Relaxed structures: SnGe3

One point defect at a time was put into SnGe3: Ge vacancy (next to 2 Ge and 2 Sn); Sn-on-Ge antisite (next to 4 Ge); Ge interstitial. The perfect cell has 32 atoms. Its lattice was held, and the atoms relaxed.

A neutral Ge vacancy (next to 2 Ge and 2 Sn) in SnGe3 (P-4m2), 32-atom cell, relaxed in PBEsol (GPAW):
{"group": "Fmm2", "cell": {"a": 16.674, "b": 16.674, "c": 11.836}, "sites": [["Ge", "4a", 0, 0, 0.9937], ["Ge", "8b", 0.25, 0.25, 0.4907], ["Ge", "8c", 0, 0.1141, 0.3929], ["Ge", "8c", 0, 0.1244, 0.8746], ["Ge", "8c", 0, 0.2487, 0.4885], ["Ge", "8d", 0.2396, 0, 0.4933], ["Ge", "16e", 0.1215, 0.1248, 0.2636], ["Ge", "16e", 0.1232, 0.1203, 0.7547], ["Ge", "16e", 0.2494, 0.1235, 0.3726], ["Sn", "8d", 0.0952, 0, 0.6059], ["Sn", "8d", 0.1297, 0, 0.1273], ["Sn", "16e", 0.1236, 0.2495, 0.6262]]}

A neutral Ge vacancy (next to 2 Ge and 2 Sn) in SnGe3 (P-4m2), 32-atom cell, relaxed in LDA (CP2K):
{"group": "Fmm2", "cell": {"a": 16.416, "b": 16.416, "c": 11.644}, "sites": [["Ge", "4a", 0, 0, 0.9935], ["Ge", "8b", 0.25, 0.25, 0.4907], ["Ge", "8c", 0, 0.1152, 0.3909], ["Ge", "8c", 0, 0.1246, 0.8752], ["Ge", "8c", 0, 0.2485, 0.4892], ["Ge", "8d", 0.2394, 0, 0.4928], ["Ge", "16e", 0.122, 0.1247, 0.2627], ["Ge", "16e", 0.123, 0.1209, 0.7554], ["Ge", "16e", 0.2492, 0.1236, 0.3726], ["Sn", "8d", 0.0958, 0, 0.6083], ["Sn", "8d", 0.1299, 0, 0.127], ["Sn", "16e", 0.1237, 0.2494, 0.626]]}

A neutral Sn-on-Ge antisite (next to 4 Ge) in SnGe3 (P-4m2), 32-atom cell, relaxed in PBEsol (GPAW):
{"group": "I-42m", "cell": {"a": 11.79, "c": 11.836}, "sites": [["Ge", "2b", 0, 0, 0.5], ["Ge", "4c", 0, 0.5, 0], ["Ge", "8i", 0.1235, 0.1235, 0.617], ["Ge", "8i", 0.1319, 0.1319, 0.1221], ["Ge", "8i", 0.2474, 0.2474, 0.5004], ["Ge", "16j", 0.1243, 0.3751, 0.8847], ["Sn", "2a", 0, 0, 0], ["Sn", "16j", 0, 0.252, 0.7486]]}

A neutral Sn-on-Ge antisite (next to 4 Ge) in SnGe3 (P-4m2), 32-atom cell, relaxed in LDA (CP2K):
{"group": "I-42m", "cell": {"a": 11.608, "c": 11.644}, "sites": [["Ge", "2b", 0, 0, 0.5], ["Ge", "4c", 0, 0.5, 0], ["Ge", "8i", 0.1236, 0.1236, 0.617], ["Ge", "8i", 0.1318, 0.1318, 0.1222], ["Ge", "8i", 0.2475, 0.2475, 0.5004], ["Ge", "16j", 0.1243, 0.3752, 0.8845], ["Sn", "2a", 0, 0, 0], ["Sn", "16j", 0, 0.252, 0.2514]]}

A neutral Ge interstitial in SnGe3 (P-4m2), 32-atom cell, relaxed in PBEsol (GPAW):
{"group": "I-42m", "cell": {"a": 11.79, "c": 11.836}, "sites": [["Ge", "2b", 0, 0, 0.5], ["Ge", "4d", 0, 0.5, 0.25], ["Ge", "4e", 0, 0, 0.2498], ["Ge", "8i", 0.1241, 0.1241, 0.8666], ["Ge", "8i", 0.1305, 0.1305, 0.3607], ["Ge", "8i", 0.2446, 0.2446, 0.7464], ["Ge", "16j", 0.1236, 0.3744, 0.1345], ["Sn", "8f", 0, 0.2496, 0], ["Sn", "8g", 0, 0.2546, 0.5]]}

A neutral Ge interstitial in SnGe3 (P-4m2), 32-atom cell, relaxed in LDA (CP2K):
{"group": "I-42m", "cell": {"a": 11.608, "c": 11.644}, "sites": [["Ge", "2b", 0, 0, 0.5], ["Ge", "4d", 0, 0.5, 0.25], ["Ge", "4e", 0, 0, 0.249], ["Ge", "8i", 0.1242, 0.1242, 0.8669], ["Ge", "8i", 0.131, 0.131, 0.36], ["Ge", "8i", 0.2443, 0.2443, 0.7462], ["Ge", "16j", 0.1237, 0.3744, 0.1344], ["Sn", "8f", 0, 0.2498, 0], ["Sn", "8g", 0, 0.255, 0.5]]}
